Relaxed structures: Ag4CuZn5

Films of Ag4CuZn5 with (110) faces were cut to different thicknesses. Each has the bulk's composition, and bare surfaces. The in-plane lattice was held at the bulk's, and all atoms relaxed.

The (110) surface of Ag4CuZn5 (P4/mmm), 4.2 Å film, relaxed in r2SCAN:
20
Lattice="16.6747 0 0 0 4.2263 0 0 0 15.1009" pbc="T T F"
Ag 2.907 2.113 6.147
Ag 13.768 2.113 6.147
Zn 1.378 0 6.375
Zn 15.297 0 6.375
Zn 4.43 0 6.605
Zn 12.245 0 6.605
Cu 0 2.113 6.618
Ag 6.304 2.113 6.563
Ag 10.371 2.113 6.563
Zn 8.337 0 6.759
Zn 8.337 2.113 8.342
Cu 0 0 8.483
Ag 6.304 0 8.537
Ag 10.371 0 8.537
Zn 4.43 2.113 8.495
Zn 12.245 2.113 8.495
Zn 1.378 2.113 8.726
Zn 15.297 2.113 8.726
Ag 2.907 0 8.954
Ag 13.768 0 8.954

The (110) surface of Ag4CuZn5 (P4/mmm), 4.2 Å film, relaxed in PBEsol:
20
Lattice="16.525 0 0 0 4.2017 0 0 0 15.1009" pbc="T T F"
Ag 2.909 2.101 6.252
Ag 13.616 2.101 6.252
Zn 1.373 0 6.373
Zn 15.152 0 6.373
Zn 4.469 0 6.564
Zn 12.056 0 6.564
Cu 0 2.101 6.614
Ag 6.289 2.101 6.566
Ag 10.236 2.101 6.566
Zn 8.263 0 6.718
Zn 8.263 2.101 8.383
Cu 0 0 8.487
Ag 6.289 0 8.535
Ag 10.236 0 8.535
Zn 4.469 2.101 8.537
Zn 12.056 2.101 8.537
Zn 1.373 2.101 8.728
Zn 15.152 2.101 8.728
Ag 2.909 0 8.849
Ag 13.616 0 8.849

The (110) surface of Ag4CuZn5 (P4/mmm), 6.3 Å film, relaxed in r2SCAN:
30
Lattice="16.6747 0 0 0 4.2263 0 0 0 17.2017" pbc="T T F"
Zn 1.377 0 6.455
Zn 4.815 0 6.486
Zn 11.859 0 6.486
Zn 15.298 0 6.455
Ag 3.1 2.113 6.462
Ag 6.574 2.113 6.518
Ag 10.1 2.113 6.518
Ag 13.574 2.113 6.462
Zn 8.337 0 6.559
Cu 0 2.113 6.608
Cu 0 0 8.601
Ag 3.097 0 8.601
Ag 6.544 0 8.601
Ag 10.131 0 8.601
Ag 13.578 0 8.601
Zn 1.437 2.113 8.601
Zn 4.805 2.113 8.601
Zn 8.337 2.113 8.601
Zn 11.869 2.113 8.601
Zn 15.238 2.113 8.601
Zn 8.337 0 10.643
Cu 0 2.113 10.593
Zn 1.377 0 10.747
Zn 4.815 0 10.715
Zn 11.859 0 10.715
Zn 15.298 0 10.747
Ag 3.1 2.113 10.74
Ag 6.574 2.113 10.683
Ag 10.1 2.113 10.683
Ag 13.574 2.113 10.74

The (110) surface of Ag4CuZn5 (P4/mmm), 6.3 Å film, relaxed in PBEsol:
30
Lattice="16.525 0 0 0 4.2017 0 0 0 17.2017" pbc="T T F"
Zn 1.372 0 6.444
Zn 15.153 0 6.444
Zn 4.771 0 6.495
Zn 11.754 0 6.495
Ag 3.07 2.101 6.487
Ag 6.51 2.101 6.549
Ag 10.015 2.101 6.549
Ag 13.455 2.101 6.487
Zn 8.263 0 6.566
Cu 0 2.101 6.598
Cu 0 0 8.601
Ag 3.058 0 8.601
Ag 6.484 0 8.601
Ag 10.041 0 8.601
Ag 13.468 0 8.601
Zn 1.418 2.101 8.601
Zn 4.754 2.101 8.601
Zn 8.263 2.101 8.601
Zn 11.771 2.101 8.601
Zn 15.107 2.101 8.601
Zn 8.263 0 10.636
Cu 0 2.101 10.604
Zn 4.771 0 10.707
Zn 11.754 0 10.707
Ag 3.07 2.101 10.714
Ag 6.51 2.101 10.652
Ag 10.015 2.101 10.652
Ag 13.455 2.101 10.714
Zn 1.372 0 10.758
Zn 15.153 0 10.758

The (110) surface of Ag4CuZn5 (P4/mmm), 8.4 Å film, relaxed in r2SCAN:
40
Lattice="16.6747 0 0 0 4.2263 0 0 0 19.3026" pbc="T T F"
Zn 1.324 0 6.356
Zn 15.351 0 6.356
Ag 3.017 2.113 6.425
Ag 13.658 2.113 6.425
Zn 4.751 0 6.535
Zn 11.924 0 6.535
Cu 0 2.113 6.464
Ag 6.552 2.113 6.606
Ag 10.122 2.113 6.606
Zn 8.337 0 6.687
Zn 4.698 2.113 8.549
Zn 11.977 2.113 8.549
Cu 0 0 8.616
Ag 2.998 0 8.605
Ag 13.676 0 8.605
Zn 1.345 2.113 8.55
Zn 8.337 2.113 8.623
Zn 15.33 2.113 8.55
Ag 6.479 0 8.68
Ag 10.196 0 8.68
Ag 6.479 2.113 10.623
Ag 10.196 2.113 10.623
Zn 8.337 0 10.679
Cu 0 2.113 10.686
Ag 2.998 2.113 10.698
Ag 13.676 2.113 10.698
Zn 1.345 0 10.752
Zn 4.698 0 10.754
Zn 11.977 0 10.754
Zn 15.33 0 10.752
Zn 8.337 2.113 12.615
Ag 6.552 0 12.697
Ag 10.122 0 12.697
Cu 0 0 12.838
Zn 4.751 2.113 12.767
Zn 11.924 2.113 12.767
Ag 3.017 0 12.877
Ag 13.658 0 12.877
Zn 1.324 2.113 12.947
Zn 15.351 2.113 12.947

The (110) surface of Ag4CuZn5 (P4/mmm), 8.4 Å film, relaxed in PBEsol:
40
Lattice="16.525 0 0 0 4.2017 0 0 0 19.3026" pbc="T T F"
Zn 1.329 0 6.365
Zn 15.196 0 6.365
Zn 4.723 0 6.535
Zn 11.802 0 6.535
Cu 0 2.101 6.486
Ag 3.005 2.101 6.46
Ag 13.52 2.101 6.46
Ag 6.495 2.101 6.623
Ag 10.03 2.101 6.623
Zn 8.263 0 6.677
Cu 0 0 8.604
Ag 2.984 0 8.606
Ag 13.541 0 8.606
Zn 1.344 2.101 8.566
Zn 4.672 2.101 8.565
Zn 8.263 2.101 8.623
Zn 11.853 2.101 8.565
Zn 15.181 2.101 8.566
Ag 6.434 0 8.68
Ag 10.091 0 8.68
Ag 6.434 2.101 10.622
Ag 10.091 2.101 10.622
Zn 1.344 0 10.737
Zn 4.672 0 10.738
Zn 8.263 0 10.68
Zn 11.853 0 10.738
Zn 15.181 0 10.737
Cu 0 2.101 10.698
Ag 2.984 2.101 10.696
Ag 13.541 2.101 10.696
Zn 8.263 2.101 12.626
Ag 6.495 0 12.68
Ag 10.03 0 12.68
Cu 0 0 12.816
Ag 3.005 0 12.843
Ag 13.52 0 12.843
Zn 4.723 2.101 12.767
Zn 11.802 2.101 12.767
Zn 1.329 2.101 12.937
Zn 15.196 2.101 12.937
